Relaxed structures: Pt5Al

In Pt5Al, one Pt atom in 30 (site 2 of 3) was replaced by Cu or Zn. All runs used one cell of 36 atoms, in which the atoms and the lattice relaxed.

Pt5Al (C2/m), relaxed in HSE06:
{"group": "C2/m", "cell": {"a": 11.806, "b": 2.835, "c": 5.506, "beta": 104.53}, "sites": [["Al", "2c", 0, 0, 0.5], ["Pt", "2a", 0, 0, 0], ["Pt", "4i", 0.1564, 0.5, 0.8191], ["Pt", "4i", 0.1639, 0.5, 0.3325]]}

Cu substituting for Pt (site 2 of 3) in Pt5Al (C2/m), 1 in 30, relaxed in r2SCAN:
36
Lattice="4.5232 -4.2275 5.3697 -4.5232 -4.2275 -5.3697 7.3139 4.2275 -5.3597" pbc="T T T"
Al 2.112 0 -8.062
Pt 5.778 -2.8 -7.168
Pt -0.048 -1.417 -7.152
Cu 5.666 0 -7.107
Pt 3.504 -1.4 -6.332
Pt 1.386 -2.831 -5.324
Pt 1.399 0 -5.349
Pt 5.239 -2.803 -4.406
Pt -0.719 -1.409 -4.37
Pt 5.228 0 -4.39
Pt 5.239 2.803 -4.406
Pt -0.703 -4.228 -4.214
Pt 2.928 -4.227 -3.581
Pt 8.761 -2.822 -3.583
Pt 2.886 -1.407 -3.563
Pt 8.738 0 -3.61
Pt 8.761 2.822 -3.583
Al 0.741 -5.654 -2.672
Al 0.741 -2.801 -2.672
Al 6.623 -1.409 -2.68
Al 0.706 0 -2.67
Al 6.623 1.409 -2.68
Pt 4.475 -2.811 -1.783
Pt 10.301 -1.428 -1.799
Pt 4.456 0 -1.768
Pt 2.141 -4.227 -0.981
Pt 8.027 -2.827 -0.962
Pt 8.012 0 -0.976
Pt 2.142 -7.051 -0.939
Pt 2.142 -1.404 -0.939
Pt -0.023 -5.607 -0.131
Pt -0.023 -2.848 -0.131
Pt 5.91 -1.396 0.046
Pt 3.805 -2.818 0.999
Pt 7.409 -2.82 1.807
Pt 4.518 -4.227 5.301

Cu substituting for Pt (site 2 of 3) in Pt5Al (C2/m), 1 in 30, relaxed in PBEsol:
36
Lattice="4.5172 -4.1997 5.3543 -4.5172 -4.1997 -5.3543 7.2786 4.1997 -5.3228" pbc="T T T"
Al 2.089 0 -8.02
Pt -0.069 -1.405 -7.124
Cu 5.657 0 -7.07
Pt 3.497 -1.391 -6.286
Pt 1.375 -2.81 -5.306
Pt 1.385 0 -5.327
Pt 5.195 -2.787 -4.388
Pt -0.736 -1.4 -4.372
Pt 5.183 0 -4.371
Pt 5.195 2.787 -4.388
Pt -0.72 -4.2 -4.234
Pt 2.903 -4.2 -3.559
Pt 8.716 0 -3.572
Pt 8.734 -2.803 -3.546
Pt 2.868 -1.399 -3.541
Pt 8.734 2.803 -3.546
Al 0.717 -5.613 -2.658
Al 0.717 -2.786 -2.658
Al 6.596 -1.4 -2.656
Al 0.696 0 -2.659
Al 6.596 1.4 -2.656
Pt -1.522 -6.981 -1.805
Pt 4.448 -2.794 -1.769
Pt -1.522 -1.418 -1.805
Pt 4.431 0 -1.753
Pt 2.132 -4.2 -0.964
Pt 2.139 -7.004 -0.923
Pt 8.014 -2.809 -0.931
Pt 2.139 -1.396 -0.923
Pt 7.999 0 -0.946
Pt -0.021 -5.573 -0.107
Pt -0.021 -2.826 -0.107
Pt 5.892 -1.39 0.048
Pt 3.782 -2.8 0.982
Pt 7.385 -2.801 1.814
Pt 4.513 -4.2 5.299

Cu substituting for Pt (site 2 of 3) in Pt5Al (C2/m), 1 in 30, relaxed in HSE06:
36
Lattice="4.4987 -4.2358 5.3398 -4.4987 -4.2358 -5.3398 7.2861 4.2358 -5.3399" pbc="T T T"
Al 2.11 0 -8.026
Pt 5.763 -2.808 -7.137
Pt -0.038 -1.418 -7.114
Cu 5.656 0 -7.083
Pt 3.49 -1.403 -6.302
Pt 1.385 -2.834 -5.294
Pt 1.398 0 -5.321
Pt 5.216 -2.809 -4.393
Pt -0.714 -1.41 -4.352
Pt 5.213 0 -4.374
Pt 5.216 2.809 -4.393
Pt -0.696 -4.236 -4.212
Pt 2.915 -4.236 -3.566
Pt 8.723 -2.827 -3.573
Pt 8.7 0 -3.6
Pt 8.723 2.827 -3.573
Pt 2.88 -1.409 -3.547
Al 0.736 -5.665 -2.661
Al 0.736 -2.807 -2.661
Al 6.594 -1.412 -2.673
Al 0.705 0 -2.659
Al 6.594 1.412 -2.673
Pt 4.461 -2.817 -1.774
Pt 10.262 -1.427 -1.797
Pt 4.445 0 -1.757
Pt 2.13 -4.236 -0.978
Pt 7.989 -2.833 -0.963
Pt 7.972 0 -0.976
Pt 2.131 -7.065 -0.935
Pt 2.131 -1.407 -0.935
Pt -0.02 -5.621 -0.128
Pt -0.02 -2.85 -0.128
Pt 5.884 -1.401 0.046
Pt 3.785 -2.825 0.988
Pt 7.378 -2.827 1.793
Pt 4.493 -4.236 5.274

Zn substituting for Pt (site 2 of 3) in Pt5Al (C2/m), 1 in 30, relaxed in r2SCAN:
36
Lattice="4.5312 -4.2297 5.3612 -4.5312 -4.2297 -5.3612 7.348 4.2297 -5.3689" pbc="T T T"
Al 2.123 0 -8.063
Pt -0.025 -1.42 -7.143
Zn 5.628 0 -7.11
Pt 3.502 -1.404 -6.33
Pt 1.391 -2.838 -5.305
Pt 1.406 0 -5.329
Pt 5.277 -2.804 -4.413
Pt 5.271 0 -4.389
Pt 5.277 2.804 -4.413
Pt -0.711 -1.414 -4.337
Pt -0.703 -4.23 -4.165
Pt 2.965 -4.23 -3.58
Pt 8.771 -2.818 -3.611
Pt 2.922 -1.406 -3.563
Pt 8.748 0 -3.639
Pt 2.922 1.406 -3.563
Pt 8.771 2.818 -3.611
Al 0.816 -5.663 -2.689
Al 0.816 -2.796 -2.689
Al 6.649 -1.411 -2.694
Al 0.728 0 -2.667
Al 6.649 1.411 -2.694
Pt 4.506 -2.81 -1.782
Pt 10.292 -1.418 -1.81
Pt 4.479 0 -1.764
Pt 10.292 1.418 -1.81
Pt 2.184 -4.23 -0.971
Pt 8.033 -2.825 -0.969
Pt 8.018 0 -0.99
Pt 2.166 -7.056 -0.935
Pt 2.166 -1.403 -0.935
Pt -0.021 -5.606 -0.192
Pt -0.021 -2.854 -0.192
Pt 5.922 -1.392 0.056
Pt 3.82 -2.815 1.024
Pt 4.522 -4.23 5.258

Zn substituting for Pt (site 2 of 3) in Pt5Al (C2/m), 1 in 30, relaxed in PBEsol:
36
Lattice="4.5243 -4.2025 5.3474 -4.5243 -4.2025 -5.3474 7.3073 4.2025 -5.33" pbc="T T T"
Al 2.099 0 -8.02
Pt -0.049 -1.408 -7.117
Zn 5.616 0 -7.067
Pt 3.495 -1.397 -6.282
Pt 1.378 -2.817 -5.289
Pt 1.392 0 -5.31
Pt 5.227 -2.787 -4.395
Pt -0.732 -1.404 -4.353
Pt 5.219 0 -4.361
Pt 5.227 2.787 -4.395
Pt -0.72 -4.202 -4.189
Pt 2.94 -4.202 -3.561
Pt 8.742 -2.8 -3.569
Pt 8.729 0 -3.596
Pt 8.742 2.8 -3.569
Pt 2.897 -1.398 -3.539
Pt 2.897 1.398 -3.539
Al 0.779 -5.627 -2.674
Al 0.779 -2.778 -2.674
Al 6.619 -1.402 -2.666
Al 0.708 0 -2.656
Al 6.619 1.402 -2.666
Pt 4.475 -2.794 -1.769
Pt 10.275 -1.411 -1.788
Pt 10.275 1.411 -1.788
Pt 4.446 0 -1.744
Pt 2.165 -4.202 -0.963
Pt 8.007 0 -0.959
Pt 2.158 -7.01 -0.918
Pt 8.019 -2.806 -0.935
Pt 2.158 -1.395 -0.918
Pt -0.019 -5.573 -0.156
Pt -0.019 -2.832 -0.156
Pt 5.903 -1.385 0.058
Pt 3.792 -2.798 0.995
Pt 4.517 -4.202 5.267

Zn substituting for Pt (site 2 of 3) in Pt5Al (C2/m), 1 in 30, relaxed in HSE06:
36
Lattice="4.5067 -4.2364 5.3285 -4.5067 -4.2364 -5.3285 7.3267 4.2364 -5.3517" pbc="T T T"
Al 2.12 0 -8.028
Pt -0.01 -1.422 -7.105
Zn 5.618 0 -7.085
Pt 3.493 -1.406 -6.304
Pt 1.395 -2.841 -5.274
Pt 1.409 0 -5.301
Pt 5.256 -2.811 -4.403
Pt 5.255 0 -4.378
Pt 5.256 2.811 -4.403
Pt -0.701 -1.415 -4.319
Pt -0.694 -4.236 -4.158
Pt 2.954 -4.236 -3.562
Pt 8.741 -2.822 -3.605
Pt 8.716 0 -3.632
Pt 8.741 2.822 -3.605
Pt 2.918 -1.406 -3.547
Pt 2.918 1.406 -3.547
Al 0.819 -5.671 -2.677
Al 0.819 -2.802 -2.677
Al 6.622 -1.413 -2.694
Al 0.727 0 -2.653
Al 6.622 1.413 -2.694
Pt 4.497 -2.814 -1.776
Pt 10.259 -1.417 -1.814
Pt 4.474 0 -1.753
Pt 10.259 1.417 -1.814
Pt 2.18 -4.236 -0.966
Pt 8 -2.83 -0.976
Pt 7.981 0 -0.994
Pt 2.158 -7.068 -0.931
Pt 2.158 -1.405 -0.931
Pt -0.019 -5.616 -0.19
Pt -0.019 -2.856 -0.19
Pt 5.902 -1.396 0.055
Pt 3.805 -2.822 1.01
Pt 4.496 -4.236 5.228
